Relaxed structures: Ge5Si

In Ge5Si, one Si atom in 4 was replaced by P or In. All runs used one cell of 24 atoms, in which the atoms and the lattice relaxed.

Ge5Si (P21), relaxed in r2SCAN (our DFT code):
{"group": "P2_1", "cell": {"a": 5.897, "b": 7.013, "c": 5.908, "beta": 90.08}, "sites": [["Ge", "2a", 0.0867, 0.2458, 0.5848], ["Ge", "2a", 0.1217, 0.2567, 0.1652], ["Ge", "2a", 0.3301, 0.7453, 0.3718], ["Ge", "2a", 0.3728, 0.4959, 0.6706], ["Ge", "2a", 0.4238, 0.4974, 0.0867], ["Si", "2a", 0.1664, 0.0089, 0.8744]]}

Ge5Si (P21), relaxed in PBEsol (our DFT code):
{"group": "P2_1", "cell": {"a": 5.875, "b": 6.882, "c": 5.88, "beta": 90.08}, "sites": [["Ge", "2a", 0.0806, 0.9966, 0.9078], ["Ge", "2a", 0.132, 0.0098, 0.3261], ["Ge", "2a", 0.1731, 0.2595, 0.6322], ["Ge", "2a", 0.3766, 0.7435, 0.8322], ["Ge", "2a", 0.4083, 0.7448, 0.4107], ["Si", "2a", 0.3306, 0.4957, 0.1275]]}

Ge5Si (P21), relaxed in r2SCAN+rVV10 (our DFT code):
{"group": "P2_1", "cell": {"a": 5.88, "b": 6.964, "c": 5.889, "beta": 90.09}, "sites": [["Ge", "2a", 0.0876, 0.2457, 0.0857], ["Ge", "2a", 0.122, 0.2541, 0.666], ["Ge", "2a", 0.3294, 0.748, 0.8715], ["Ge", "2a", 0.3721, 0.4985, 0.1715], ["Ge", "2a", 0.4227, 0.4973, 0.5878], ["Si", "2a", 0.1672, 0.0063, 0.3742]]}

Ge5Si (P21), relaxed in rev-vdW-DF2 (CP2K):
{"group": "P2_1", "cell": {"a": 6.009, "b": 7.023, "c": 6.021, "beta": 90.1}, "sites": [["Ge", "2a", 0.0922, 0.2445, 0.5907], ["Ge", "2a", 0.1215, 0.2451, 0.1685], ["Ge", "2a", 0.3261, 0.7577, 0.3687], ["Ge", "2a", 0.3698, 0.5087, 0.6756], ["Ge", "2a", 0.4212, 0.4959, 0.0935], ["Si", "2a", 0.1691, 0.9981, 0.8736]]}

P substituting for Si in Ge5Si (P21), 1 in 4, relaxed in r2SCAN (our DFT code):
24
Lattice="-5.9496 -0.0047 5.9183 5.9583 0.0057 5.927 0.0016 6.9486 -5.9222" pbc="T T T"
Ge -2.202 5.188 -1.022
Ge 1.943 3.465 -0.764
Ge -0.528 3.436 -0.462
Ge -5.426 6.921 0.444
Ge -1.949 6.935 0.741
Ge 4.019 6.935 0.755
Ge 2.205 1.71 0.997
Si -0.716 3.507 1.963
Ge -4.923 5.227 2.209
Ge 1.018 5.224 2.227
Ge -2.42 5.181 2.442
Ge 3.505 5.19 2.443
Ge -3.515 1.687 3.475
Ge 2.439 1.742 3.468
Ge 4.953 1.743 3.696
Ge -1.01 1.78 3.708
P 0.74 0.087 3.963
Ge -2.209 5.189 4.909
Ge 1.945 3.486 5.185
Ge -0.517 3.464 5.494
Ge 0.524 0.029 6.406
Ge 2.254 1.735 6.934
Si -0.748 3.509 7.919
Si 0.747 0.025 9.869

P substituting for Si in Ge5Si (P21), 1 in 4, relaxed in PBEsol (our DFT code):
24
Lattice="-5.9379 -0.0081 5.8931 5.9434 0 5.8985 0.0019 6.7832 -5.9007" pbc="T T T"
Ge -2.166 5.167 -1.045
Ge 1.914 3.489 -0.799
Ge -0.562 3.336 -0.5
Ge -5.38 6.741 0.472
Ge 2.178 1.774 1.005
Si -0.73 3.314 1.923
Ge -4.893 5.002 2.213
Ge 1.038 4.988 2.186
Ge -2.385 5.044 2.398
Ge 3.523 5.052 2.392
Ge -3.549 1.622 3.498
Ge 2.403 1.702 3.478
Ge -1.038 1.634 3.696
Ge 4.914 1.579 3.68
Si 0.746 6.68 3.947
P 0.746 0.011 3.962
Ge -2.17 5.166 4.864
Ge 1.91 3.517 5.132
Ge -0.551 3.364 5.443
Ge 0.56 0.024 6.394
Ge -1.919 0.09 6.668
Ge 4.033 0.095 6.683
Ge 2.223 1.805 6.929
Si -0.756 3.317 7.868

P substituting for Si in Ge5Si (P21), 1 in 4, relaxed in r2SCAN+rVV10 (our DFT code):
24
Lattice="-5.9381 -0.0048 5.8981 5.9451 0.0036 5.9051 0.0013 6.8895 -5.9024" pbc="T T T"
Ge -2.195 5.164 -1.026
Ge 1.933 3.456 -0.767
Ge -0.534 3.406 -0.471
Ge -5.41 6.862 0.452
Ge 2.199 1.716 0.998
Si -0.717 3.457 1.948
Ge -4.909 5.161 2.204
Ge 1.02 5.158 2.217
Ge -2.411 5.136 2.427
Ge 3.501 5.143 2.425
Ge -3.515 1.669 3.472
Ge 2.428 1.726 3.462
Ge -1.015 1.743 3.694
Ge 4.936 1.703 3.682
P 0.738 0.068 3.954
Ge -2.201 5.163 4.887
Ge 1.934 3.477 5.163
Ge -0.522 3.431 5.466
Ge 0.529 0.027 6.389
Ge -1.942 0.006 6.643
Ge 4.014 0.007 6.658
Ge 2.245 1.74 6.916
Si -0.75 3.457 7.884
Si 0.744 0.001 9.841

P substituting for Si in Ge5Si (P21), 1 in 4, relaxed in HSE06 (our DFT code):
24
Lattice="-5.9418 0.0065 5.8778 5.9525 0.015 5.8885 -0.0005 6.9434 -5.8707" pbc="T T T"
Ge -2.194 5.206 -0.999
Ge 1.933 3.491 -0.769
Ge -0.537 3.438 -0.458
Ge -5.412 6.909 0.454
Ge 2.193 1.725 0.982
Si -0.711 3.496 1.96
Ge -4.915 5.2 2.216
Ge 1.019 5.215 2.205
Ge -2.41 5.177 2.429
Ge 3.504 5.193 2.435
Ge -3.519 1.7 3.451
Ge 2.424 1.761 3.453
Ge 4.941 1.726 3.685
Ge -1.008 1.769 3.701
P 0.742 0.094 3.929
Ge -2.195 5.209 4.891
Ge 1.936 3.532 5.157
Ge -0.525 3.469 5.476
Ge 0.535 0.049 6.355
Ge -1.941 0.02 6.626
Ge 4.017 0.017 6.635
Ge 2.25 1.771 6.881
Si -0.747 3.508 7.886
Si 0.75 0.027 9.791

P substituting for Si in Ge5Si (P21), 1 in 4, relaxed in rev-vdW-DF2 (CP2K):
24
Lattice="-6.1063 -0.0087 6.0058 6.1113 -0.002 6.0106 0.0015 6.9547 -6.0146" pbc="T T T"
Ge -2.243 5.267 -1.057
Ge 1.951 3.57 -0.805
Ge -0.586 3.423 -0.483
Ge -5.526 6.9 0.459
Ge 2.241 1.79 1.017
Si -0.735 3.432 1.978
Ge -5.018 5.132 2.249
Ge 1.075 5.131 2.241
Ge 3.632 5.178 2.445
Ge -2.432 5.177 2.457
Ge 2.468 1.739 3.537
Ge -3.667 1.679 3.552
Ge 5.051 1.645 3.749
Ge -1.08 1.686 3.753
P 0.764 0.027 4.02
Si 0.762 6.888 4.005
Ge -2.242 5.266 4.972
Ge 1.945 3.583 5.225
Ge -0.579 3.436 5.563
Ge 0.58 0.011 6.502
Ge -1.966 0.076 6.783
Ge 4.164 0.083 6.811
Ge 2.293 1.82 7.044
Si -0.773 3.43 8.028

In substituting for Si in Ge5Si (P21), 1 in 4, relaxed in r2SCAN (our DFT code) (doubtful: two programs disagree under PBEsol):
24
Lattice="-5.9595 0.0153 5.9591 5.9574 0.019 5.9571 0.0032 7.0353 -5.9379" pbc="T T T"
In 0.713 6.871 -1.947
Ge -2.222 5.264 -0.986
Ge 1.961 3.516 -0.739
Ge -0.501 3.552 -0.429
Ge -5.442 7.043 0.482
Ge 0.487 7.046 0.665
Ge -1.986 7.046 0.789
Ge 3.994 7.03 0.78
Ge 2.2 1.746 1.043
Si -0.731 3.635 2.009
Ge -4.906 5.173 2.041
Ge 1.001 5.354 2.38
Ge -2.46 5.275 2.462
Ge 3.513 5.271 2.482
Ge 2.556 1.748 3.514
Ge -3.509 1.814 3.498
Ge -1.041 1.853 3.654
Ge 5.017 1.888 3.709
Ge -2.227 5.294 4.951
Ge 1.949 3.503 5.183
Ge -0.55 3.507 5.454
Ge 2.202 1.759 6.979
Si -0.758 3.586 7.886
Si 0.758 0.149 9.959

In substituting for Si in Ge5Si (P21), 1 in 4, relaxed in PBEsol (our DFT code) (doubtful: two programs disagree under PBEsol):
24
Lattice="-5.941 0.0072 5.9417 5.9485 0.0203 5.9492 0.004 6.8343 -5.9288" pbc="T T T"
In 0.743 6.484 -1.892
Ge -2.217 5.225 -1.016
Ge 1.931 3.534 -0.766
Ge -0.542 3.45 -0.452
Ge 2.157 1.837 1.092
Si -0.725 3.421 1.985
Ge -4.841 4.903 1.958
Ge -2.4 5.131 2.425
Ge 1.027 5.099 2.369
Ge 3.538 5.113 2.441
Ge -3.515 1.762 3.519
Ge -1.047 1.646 3.645
Ge 2.519 1.645 3.558
Ge 4.992 1.746 3.71
Ge -2.177 5.248 4.913
Ge 1.908 3.51 5.14
Ge -0.588 3.369 5.403
Ge -5.392 0.017 6.43
Ge 0.511 0.036 6.63
Ge -1.971 0.135 6.724
Ge 4.017 0.11 6.737
Ge 2.187 1.834 6.995
Si -0.766 3.376 7.836
Si 0.785 0.054 9.963

In substituting for Si in Ge5Si (P21), 1 in 4, relaxed in r2SCAN+rVV10 (our DFT code):
24
Lattice="-5.9405 0.0159 5.9406 5.9423 0.0205 5.9424 0.0018 6.9689 -5.92" pbc="T T T"
In 0.714 6.772 -1.928
Ge -2.217 5.237 -0.99
Ge 1.949 3.507 -0.74
Ge -0.509 3.519 -0.434
Ge -5.418 6.981 0.489
Ge 0.492 6.988 0.674
Ge 3.991 6.987 0.782
Ge 2.191 1.757 1.05
Si -0.729 3.58 1.998
Ge -4.882 5.105 2.026
Ge -2.443 5.231 2.449
Ge 1.004 5.284 2.373
Ge 3.509 5.222 2.47
Ge 2.543 1.726 3.513
Ge -3.501 1.798 3.494
Ge -1.041 1.808 3.647
Ge 4.998 1.852 3.702
Ge -2.214 5.268 4.932
Ge 1.937 3.492 5.169
Ge -0.555 3.471 5.433
Ge -1.977 0.036 6.705
Ge 2.2 1.768 6.968
Si -0.757 3.534 7.859
Si 0.762 0.129 9.938

In substituting for Si in Ge5Si (P21), 1 in 4, relaxed in HSE06 (our DFT code):
24
Lattice="-5.9454 0.0161 5.947 5.942 0.0261 5.9437 0.0076 7.0139 -5.9206" pbc="T T T"
In 0.719 6.806 -1.94
Ge -2.191 5.276 -0.985
Ge 1.957 3.53 -0.744
Ge -0.499 3.54 -0.426
Ge -5.421 7.028 0.486
Ge 3.991 7.029 0.782
Ge 2.189 1.764 1.044
Si -0.725 3.612 2.007
Ge -4.888 5.13 2.014
Ge 1.001 5.331 2.372
Ge -2.45 5.256 2.456
Ge 3.508 5.261 2.476
Ge -3.497 1.813 3.497
Ge 2.545 1.754 3.516
Ge -1.031 1.83 3.654
Ge 5.005 1.87 3.715
Ge -2.216 5.3 4.94
Ge 1.942 3.53 5.179
Ge -0.558 3.494 5.449
Ge 0.475 0.03 6.592
Ge -1.988 0.033 6.724
Ge 2.197 1.777 6.967
Si -0.779 3.559 7.874
Si 0.764 0.144 9.938

In substituting for Si in Ge5Si (P21), 1 in 4, relaxed in rev-vdW-DF2 (CP2K):
24
Lattice="-6.0882 0.0182 6.0964 6.1266 0.0252 6.1348 -0.0149 6.9143 -6.0892" pbc="T T T"
In 0.709 6.543 -1.911
Ge -2.298 5.296 -1.063
Ge 1.965 3.574 -0.765
Ge -0.573 3.497 -0.461
Ge -5.523 6.93 0.497
Ge 2.223 1.854 1.149
Si -0.742 3.489 2.032
Ge -4.976 4.98 2.053
Ge 1.056 5.184 2.445
Ge -2.458 5.207 2.488
Ge 3.637 5.174 2.521
Ge -3.601 1.783 3.623
Ge 2.603 1.627 3.678
Ge -1.074 1.692 3.74
Ge 5.136 1.771 3.818
Ge -2.235 5.321 5.041
Ge 1.967 3.537 5.289
Ge -0.591 3.423 5.571
Ge 0.562 0.056 6.815
Ge 4.161 0.118 6.924
Ge -1.987 0.156 6.889
Ge 2.282 1.877 7.221
Si -0.756 3.439 8.058
Si 0.829 0.07 10.257
